Relaxed structures: MgCu2

One point defect at a time was put into MgCu2: Cu vacancy; Mg-on-Cu antisite; O interstitial. The perfect cell has 24 atoms. Its lattice was held, and the atoms relaxed.

MgCu2 (Fd-3m), relaxed in r2SCAN (VASP):
{"group": "Fd-3m", "origin": 2, "cell": {"a": 6.962}, "sites": [["Cu", "16d", 0, 0, 0.5], ["Mg", "8a", 0.125, 0.125, 0.125]]}

A neutral Cu vacancy in MgCu2 (Fd-3m), 24-atom cell, relaxed in r2SCAN (VASP):
{"group": "R-3m", "cell": {"a": 9.846, "c": 12.059}, "sites": [["Cu", "9e", 0, 0.5, 0], ["Cu", "18g", 0, 0.251, 0.5], ["Cu", "18h", 0.0822, 0.1643, 0.1635], ["Mg", "6c", 0, 0, 0.3758], ["Mg", "18h", 0.0021, 0.5011, 0.3752]]}

A neutral Cu vacancy in MgCu2 (Fd-3m), 24-atom cell, relaxed in PBEsol (VASP):
{"group": "R-3m", "cell": {"a": 9.82, "c": 12.027}, "sites": [["Cu", "9e", 0, 0.5, 0], ["Cu", "18g", 0, 0.2512, 0.5], ["Cu", "18h", 0.0822, 0.1645, 0.1632], ["Mg", "6c", 0, 0, 0.3756], ["Mg", "18h", 0.0018, 0.5009, 0.3752]]}

A neutral Mg-on-Cu antisite in MgCu2 (Fd-3m), 24-atom cell, relaxed in r2SCAN (VASP):
{"group": "R-3m", "cell": {"a": 9.846, "c": 12.059}, "sites": [["Cu", "9e", 0, 0.5, 0], ["Cu", "18g", 0, 0.2497, 0.5], ["Cu", "18h", 0.084, 0.1679, 0.1707], ["Mg", "3a", 0, 0, 0], ["Mg", "6c", 0, 0, 0.3778], ["Mg", "18h", 0.009, 0.5045, 0.3759]]}

A neutral Mg-on-Cu antisite in MgCu2 (Fd-3m), 24-atom cell, relaxed in PBEsol (VASP):
{"group": "R-3m", "cell": {"a": 9.82, "c": 12.027}, "sites": [["Cu", "9e", 0, 0.5, 0], ["Cu", "18g", 0, 0.2498, 0.5], ["Cu", "18h", 0.0838, 0.1677, 0.1711], ["Mg", "3a", 0, 0, 0], ["Mg", "6c", 0, 0, 0.3781], ["Mg", "18h", 0.0092, 0.5046, 0.3758]]}

A neutral O interstitial in MgCu2 (Fd-3m), 24-atom cell, relaxed in r2SCAN (VASP):
25
Lattice="0 -6.9621 0 -6.9621 0 0 0 0 -6.9621" pbc="T T T"
Mg -3.496 -6.943 -6.925
Mg -6.941 -3.526 -6.941
Cu -6.104 -6.061 -6.104
Cu -4.356 -4.308 -6.092
Cu -2.584 -2.613 -6.13
Cu -0.865 -0.852 -6.102
Mg -5.263 -1.719 -5.263
Mg -1.709 -5.248 -5.232
Cu -4.383 -6.066 -4.383
Cu -6.092 -4.308 -4.356
Cu -0.84 -2.605 -4.396
Cu -2.601 -0.767 -4.447
Mg -6.925 -6.943 -3.496
Mg -3.539 -3.667 -3.539
O -2.924 -1.993 -2.924
Cu -2.629 -6.028 -2.629
Cu -0.826 -4.398 -2.613
Cu -6.13 -2.613 -2.584
Cu -4.447 -0.767 -2.601
Mg -5.232 -5.248 -1.709
Mg -1.597 -1.761 -1.597
Cu -0.889 -6.101 -0.889
Cu -6.102 -0.852 -0.865
Cu -2.613 -4.398 -0.826
Cu -4.396 -2.605 -0.84

A neutral O interstitial in MgCu2 (Fd-3m), 24-atom cell, relaxed in PBEsol (VASP):
25
Lattice="0 -6.944 0 -6.944 0 0 0 0 -6.944" pbc="T T T"
Mg -3.484 -6.927 -6.919
Mg -6.917 -3.513 -6.917
Cu -6.092 -6.043 -6.092
Cu -4.345 -4.302 -6.08
Cu -2.572 -2.612 -6.107
Cu -0.859 -0.849 -6.084
Mg -1.707 -5.231 -5.224
Mg -5.236 -1.716 -5.236
Cu -4.374 -6.052 -4.374
Cu -0.839 -2.592 -4.373
Cu -2.594 -0.766 -4.438
Cu -6.08 -4.302 -4.345
Mg -6.919 -6.927 -3.484
Mg -3.531 -3.665 -3.531
O -2.918 -1.982 -2.918
Cu -2.627 -6.018 -2.627
Cu -0.833 -4.38 -2.607
Cu -6.107 -2.612 -2.572
Cu -4.438 -0.766 -2.594
Mg -5.224 -5.231 -1.707
Mg -1.587 -1.76 -1.587
Cu -0.89 -6.086 -0.89
Cu -6.084 -0.849 -0.859
Cu -2.607 -4.38 -0.833
Cu -4.373 -2.592 -0.839
